Crystal record: Al4BiAs2Sb (R3m)

This crystal was derived from Al4PAs2Sb (R3m; itself made from AlAs by substitution) by replacing P by Bi.

How was it computed?
VASP relaxed the cell in PBE, with PBE PAW potentials (Al, As, Sb, Bi_d), a 520 eV cutoff, Gaussian smearing of 0.1 eV. That geometry also served for the hybrid HSE06+D3(BJ) (our DFT code). A copy was also relaxed with PBEsol+D3(BJ)-ATM+SOC (our DFT code) and the machine-learned potential MACE-MPA-0.

Computing times, on virtual CPUs of a shared Intel Xeon (Granite Rapids) server
Method | k-points | One run
PBE (VASP) | 7×7×7 | not given
PBEsol+D3(BJ)-ATM+SOC (our DFT code) | 7×7×7 | 2.8 min on 2 CPUs
r2SCAN+D4 (our DFT code) | 7×7×7 | 57 s on 1 CPU
HSE06+D3(BJ) (our DFT code) | 4×4×4 | 1.7 min on 6 CPUs
MACE-MPA-0 | n/a | under 1 s on 1 CPU
One run is the wall time to compute the 8-atom cell from scratch, at fixed geometry with those k-points, plus any analysis of its bands, orbitals and charges, which differs between methods.

Where are the atoms?
The crystal is trigonal, R3m (No. 160, hexagonal axes), with a = 4.262 Å, c = 41.902 Å. Its sites are Al 3a (0, 0, 0.9980), 3a (0, 0, 0.2544), 3a (0, 0, 0.4959), 3a (0, 0, 0.7522); Bi 3a (0, 0, 0.5618); As 3a (0, 0, 0.3137), 3a (0, 0, 0.8117); Sb 3a (0, 0, 0.0623).

What does the calculation predict?
Property | Method and value
Band gap (eV) | PBE gives 0.00, HSE06+D3(BJ) gives 0.36
Formation energy (eV/atom) | PBE gives −0.212, PBEsol+D3(BJ)-ATM+SOC gives −0.089, MACE-MPA-0 gives −0.213
Volume per atom (Å³) | PBE gives 27.46, PBEsol+D3(BJ)-ATM+SOC gives 25.78, MACE-MPA-0 gives 27.05
Bulk modulus (GPa) | MACE-MPA-0 gives 56

It has no band gap in PBE.

What is known of its stability?
At 0 K, MACE-MPA-0 finds no imaginary vibration in a supercell of 32 atoms.